Relaxed structures: TaMoN

Biaxial strain was applied to TaMoN in the (110) plane. Positive strain is tensile. The atoms and the rest of the lattice relaxed, so that the only stress is the imposed one.

TaMoN (P4/nmm), relaxed in PBE (CP2K):
{"group": "P4/nmm", "origin": 2, "cell": {"a": 3.081, "c": 7.827}, "sites": [["Mo", "2c", 0.25, 0.25, 0.0972], ["N", "2c", 0.25, 0.25, 0.3763], ["Ta", "2c", 0.25, 0.25, 0.6638]]}

TaMoN (P4/nmm), -0.75% biaxial strain in the (110) plane, relaxed in r2SCAN (VASP):
{"group": "Cmme", "cell": {"a": 4.324, "b": 4.374, "c": 7.777}, "sites": [["Mo", "4g", 0, 0.25, 0.9033], ["N", "4g", 0, 0.25, 0.6229], ["Ta", "4g", 0, 0.25, 0.3333]]}

TaMoN (P4/nmm), -0.75% biaxial strain in the (110) plane, relaxed in PBEsol (VASP):
{"group": "Cmme", "cell": {"a": 4.307, "b": 4.357, "c": 7.694}, "sites": [["Mo", "4g", 0, 0.25, 0.9035], ["N", "4g", 0, 0.25, 0.6248], ["Ta", "4g", 0, 0.25, 0.3359]]}

TaMoN (P4/nmm), -0.75% biaxial strain in the (110) plane, relaxed in PBE (CP2K):
{"group": "Cmme", "cell": {"a": 4.324, "b": 4.375, "c": 7.769}, "sites": [["Mo", "4g", 0, 0.25, 0.9031], ["N", "4g", 0, 0.25, 0.6236], ["Ta", "4g", 0, 0.25, 0.3363]]}

TaMoN (P4/nmm), -1.5% biaxial strain in the (110) plane, relaxed in r2SCAN (VASP):
{"group": "Cmme", "cell": {"a": 4.291, "b": 4.393, "c": 7.718}, "sites": [["Mo", "4g", 0, 0.25, 0.9035], ["N", "4g", 0, 0.25, 0.6228], ["Ta", "4g", 0, 0.25, 0.3334]]}

TaMoN (P4/nmm), -1.5% biaxial strain in the (110) plane, relaxed in PBEsol (VASP):
{"group": "Cmme", "cell": {"a": 4.274, "b": 4.374, "c": 7.636}, "sites": [["Mo", "4g", 0, 0.25, 0.9038], ["N", "4g", 0, 0.25, 0.6246], ["Ta", "4g", 0, 0.25, 0.3359]]}

TaMoN (P4/nmm), -1.5% biaxial strain in the (110) plane, relaxed in PBE (CP2K):
{"group": "Cmme", "cell": {"a": 4.292, "b": 4.393, "c": 7.71}, "sites": [["Mo", "4g", 0, 0.25, 0.9033], ["N", "4g", 0, 0.25, 0.6234], ["Ta", "4g", 0, 0.25, 0.3363]]}

TaMoN (P4/nmm), -2.25% biaxial strain in the (110) plane, relaxed in r2SCAN (VASP):
{"group": "Cmme", "cell": {"a": 4.258, "b": 4.412, "c": 7.659}, "sites": [["Mo", "4g", 0, 0.25, 0.9038], ["N", "4g", 0, 0.25, 0.6227], ["Ta", "4g", 0, 0.25, 0.3335]]}

TaMoN (P4/nmm), -2.25% biaxial strain in the (110) plane, relaxed in PBEsol (VASP):
{"group": "Cmme", "cell": {"a": 4.242, "b": 4.392, "c": 7.578}, "sites": [["Mo", "4g", 0, 0.25, 0.904], ["N", "4g", 0, 0.25, 0.6244], ["Ta", "4g", 0, 0.25, 0.3357]]}

TaMoN (P4/nmm), -2.25% biaxial strain in the (110) plane, relaxed in PBE (CP2K):
{"group": "Cmme", "cell": {"a": 4.259, "b": 4.411, "c": 7.651}, "sites": [["Mo", "4g", 0, 0.25, 0.9035], ["N", "4g", 0, 0.25, 0.6232], ["Ta", "4g", 0, 0.25, 0.3362]]}

TaMoN (P4/nmm), -2.25% biaxial strain in the (110) plane, other dimensions held, relaxed in r2SCAN (VASP):
{"group": "Cmme", "cell": {"a": 4.258, "b": 4.356, "c": 7.659}, "sites": [["Mo", "4g", 0, 0.25, 0.9036], ["N", "4g", 0, 0.25, 0.6224], ["Ta", "4g", 0, 0.25, 0.3335]]}

TaMoN (P4/nmm), -2.25% biaxial strain in the (110) plane, other dimensions held, relaxed in PBEsol (VASP):
{"group": "Cmme", "cell": {"a": 4.242, "b": 4.339, "c": 7.578}, "sites": [["Mo", "4g", 0, 0.25, 0.9038], ["N", "4g", 0, 0.25, 0.6242], ["Ta", "4g", 0, 0.25, 0.3358]]}

TaMoN (P4/nmm), -2.25% biaxial strain in the (110) plane, other dimensions held, relaxed in PBE (CP2K):
{"group": "Cmme", "cell": {"a": 4.259, "b": 4.357, "c": 7.651}, "sites": [["Mo", "4g", 0, 0.25, 0.9033], ["N", "4g", 0, 0.25, 0.623], ["Ta", "4g", 0, 0.25, 0.3364]]}
